Relaxed structures: IrNiSi

In IrNiSi, every Ir atom was replaced by Pd or Pt. Each began in the structure of IrNiSi, and the atoms and the lattice relaxed within its symmetry.

IrNiSi (P42/mmc), relaxed in PBEsol (our DFT code):
{"group": "P4_2/mmc", "cell": {"a": 3.792, "c": 5.61}, "sites": [["Ir", "2f", 0.5, 0.5, 0.25], ["Ni", "2e", 0, 0, 0.25], ["Si", "2c", 0, 0.5, 0]]}

IrNiSi (P42/mmc), relaxed in LDA (VASP):
{"group": "P4_2/mmc", "cell": {"a": 3.773, "c": 5.6}, "sites": [["Ir", "2f", 0.5, 0.5, 0.25], ["Ni", "2e", 0, 0, 0.25], ["Si", "2c", 0, 0.5, 0]]}

IrNiSi (P42/mmc), relaxed in GAM (VASP):
{"group": "P4_2/mmc", "cell": {"a": 3.818, "c": 5.611}, "sites": [["Ir", "2f", 0.5, 0.5, 0.25], ["Ni", "2e", 0, 0, 0.25], ["Si", "2c", 0, 0.5, 0]]}

IrNiSi (P42/mmc), relaxed in r2SCAN+rVV10 (our DFT code):
{"group": "P4_2/mmc", "cell": {"a": 3.792, "c": 5.608}, "sites": [["Ir", "2f", 0.5, 0.5, 0.25], ["Ni", "2e", 0, 0, 0.25], ["Si", "2c", 0, 0.5, 0]]}

IrNiSi (P42/mmc), relaxed in HSE06 (our DFT code):
{"group": "P4_2/mmc", "cell": {"a": 3.784, "c": 5.618}, "sites": [["Ir", "2f", 0.5, 0.5, 0.25], ["Ni", "2e", 0, 0, 0.25], ["Si", "2c", 0, 0.5, 0]]}

PdNiSi (P42/mmc), relaxed in PBEsol (our DFT code):
{"group": "P4_2/mmc", "cell": {"a": 3.783, "c": 5.735}, "sites": [["Ni", "2e", 0, 0, 0.25], ["Pd", "2f", 0.5, 0.5, 0.25], ["Si", "2c", 0, 0.5, 0]]}

PdNiSi (P42/mmc), relaxed in GAM (VASP):
{"group": "P4_2/mmc", "cell": {"a": 3.867, "c": 5.639}, "sites": [["Ni", "2e", 0, 0, 0.25], ["Pd", "2f", 0.5, 0.5, 0.25], ["Si", "2c", 0, 0.5, 0]]}

PtNiSi (P42/mmc), relaxed in PBEsol (our DFT code):
{"group": "P4_2/mmc", "cell": {"a": 3.779, "c": 5.81}, "sites": [["Ni", "2e", 0, 0, 0.25], ["Pt", "2f", 0.5, 0.5, 0.25], ["Si", "2c", 0, 0.5, 0]]}

PtNiSi (P42/mmc), relaxed in LDA (VASP):
{"group": "P4_2/mmc", "cell": {"a": 3.743, "c": 5.84}, "sites": [["Ni", "2e", 0, 0, 0.25], ["Pt", "2f", 0.5, 0.5, 0.25], ["Si", "2c", 0, 0.5, 0]]}

PtNiSi (P42/mmc), relaxed in GAM (VASP):
{"group": "P4_2/mmc", "cell": {"a": 3.906, "c": 5.54}, "sites": [["Ni", "2e", 0, 0, 0.25], ["Pt", "2f", 0.5, 0.5, 0.25], ["Si", "2c", 0, 0.5, 0]]}

PtNiSi (P42/mmc), relaxed in r2SCAN+rVV10 (our DFT code):
{"group": "P4_2/mmc", "cell": {"a": 3.786, "c": 5.789}, "sites": [["Ni", "2e", 0, 0, 0.25], ["Pt", "2f", 0.5, 0.5, 0.25], ["Si", "2c", 0, 0.5, 0]]}

PtNiSi (P42/mmc), relaxed in HSE06 (our DFT code):
{"group": "P4_2/mmc", "cell": {"a": 3.787, "c": 5.793}, "sites": [["Ni", "2e", 0, 0, 0.25], ["Pt", "2f", 0.5, 0.5, 0.25], ["Si", "2c", 0, 0.5, 0]]}
